Relaxed structures: MgGa3

In MgGa3, one Ga atom in 24 was replaced by Si or Pb. All runs used one cell of 32 atoms, in which the atoms and the lattice relaxed.

MgGa3 (Pm-3m), relaxed in PBEsol:
{"group": "Pm-3m", "cell": {"a": 4.135}, "sites": [["Ga", "3c", 0, 0.5, 0.5], ["Mg", "1a", 0, 0, 0]]}

MgGa3 (Pm-3m), relaxed in HSE06:
{"group": "Pm-3m", "cell": {"a": 4.176}, "sites": [["Ga", "3c", 0, 0.5, 0.5], ["Mg", "1a", 0, 0, 0]]}

MgGa3 (Pm-3m), relaxed in HSE12s:
{"group": "Pm-3m", "cell": {"a": 4.178}, "sites": [["Ga", "3c", 0, 0.5, 0.5], ["Mg", "1a", 0, 0, 0]]}

Si substituting for Ga in MgGa3 (Pm-3m), 1 in 24, relaxed in PBEsol:
{"group": "P4/mmm", "cell": {"a": 8.158, "c": 8.488}, "sites": [["Ga", "1b", 0, 0, 0.5], ["Ga", "1c", 0.5, 0.5, 0], ["Ga", "1d", 0.5, 0.5, 0.5], ["Ga", "2e", 0, 0.5, 0.5], ["Ga", "2f", 0, 0.5, 0], ["Ga", "8s", 0, 0.2476, 0.2485], ["Ga", "8t", 0.2491, 0.5, 0.2493], ["Mg", "4j", 0.248, 0.248, 0], ["Mg", "4k", 0.2495, 0.2495, 0.5], ["Si", "1a", 0, 0, 0]]}

Si substituting for Ga in MgGa3 (Pm-3m), 1 in 24, relaxed in r2SCAN:
{"group": "P4/mmm", "cell": {"a": 8.175, "c": 8.468}, "sites": [["Ga", "1b", 0, 0, 0.5], ["Ga", "1c", 0.5, 0.5, 0], ["Ga", "1d", 0.5, 0.5, 0.5], ["Ga", "2e", 0, 0.5, 0.5], ["Ga", "2f", 0, 0.5, 0], ["Ga", "8s", 0, 0.2483, 0.2489], ["Ga", "8t", 0.2495, 0.5, 0.2489], ["Mg", "4j", 0.2478, 0.2478, 0], ["Mg", "4k", 0.2497, 0.2497, 0.5], ["Si", "1a", 0, 0, 0]]}

Si substituting for Ga in MgGa3 (Pm-3m), 1 in 24, relaxed in HSE06:
{"group": "P4/mmm", "cell": {"a": 8.236, "c": 8.582}, "sites": [["Ga", "1b", 0, 0, 0.5], ["Ga", "1c", 0.5, 0.5, 0], ["Ga", "1d", 0.5, 0.5, 0.5], ["Ga", "2e", 0, 0.5, 0.5], ["Ga", "2f", 0, 0.5, 0], ["Ga", "8s", 0, 0.2484, 0.2492], ["Ga", "8t", 0.2494, 0.5, 0.2485], ["Mg", "4j", 0.2467, 0.2467, 0], ["Mg", "4k", 0.2499, 0.2499, 0.5], ["Si", "1a", 0, 0, 0]]}

Pb substituting for Ga in MgGa3 (Pm-3m), 1 in 24, relaxed in PBEsol:
{"group": "P4mm", "cell": {"a": 8.434, "c": 8.22}, "sites": [["Ga", "1a", 0, 0, 0.4485], ["Ga", "1b", 0.5, 0.5, 0.0174], ["Ga", "1b", 0.5, 0.5, 0.4794], ["Ga", "2c", 0, 0.5, 0.5367], ["Ga", "2c", 0, 0.5, 0.9627], ["Ga", "4e", 0, 0.2342, 0.7436], ["Ga", "4e", 0, 0.2984, 0.2563], ["Ga", "4f", 0.2507, 0.5, 0.2493], ["Ga", "4f", 0.2646, 0.5, 0.7453], ["Mg", "4d", 0.2488, 0.2488, 0.497], ["Mg", "4d", 0.2558, 0.2558, 0.9973], ["Pb", "1a", 0, 0, 0.0492]]}

Pb substituting for Ga in MgGa3 (Pm-3m), 1 in 24, relaxed in HSE06:
{"group": "P4mm", "cell": {"a": 8.386, "c": 8.594}, "sites": [["Ga", "1a", 0, 0, 0.4318], ["Ga", "1b", 0.5, 0.5, 0.0456], ["Ga", "1b", 0.5, 0.5, 0.4559], ["Ga", "2c", 0, 0.5, 0.5508], ["Ga", "2c", 0, 0.5, 0.9423], ["Ga", "4e", 0, 0.2317, 0.7446], ["Ga", "4e", 0, 0.29, 0.2604], ["Ga", "4f", 0.2399, 0.5, 0.2496], ["Ga", "4f", 0.2697, 0.5, 0.7443], ["Mg", "4d", 0.2494, 0.2494, 0.4991], ["Mg", "4d", 0.2574, 0.2574, 0.997], ["Pb", "1a", 0, 0, 0.0495]]}

Pb substituting for Ga in MgGa3 (Pm-3m), 1 in 24, relaxed in HSE12s:
{"group": "P4mm", "cell": {"a": 8.393, "c": 8.591}, "sites": [["Ga", "1a", 0, 0, 0.4313], ["Ga", "1b", 0.5, 0.5, 0.0437], ["Ga", "1b", 0.5, 0.5, 0.4575], ["Ga", "2c", 0, 0.5, 0.5499], ["Ga", "2c", 0, 0.5, 0.9433], ["Ga", "4e", 0, 0.2319, 0.7446], ["Ga", "4e", 0, 0.2909, 0.2601], ["Ga", "4f", 0.2409, 0.5, 0.2497], ["Ga", "4f", 0.2694, 0.5, 0.7446], ["Mg", "4d", 0.2493, 0.2493, 0.499], ["Mg", "4d", 0.2571, 0.2571, 0.9971], ["Pb", "1a", 0, 0, 0.0497]]}
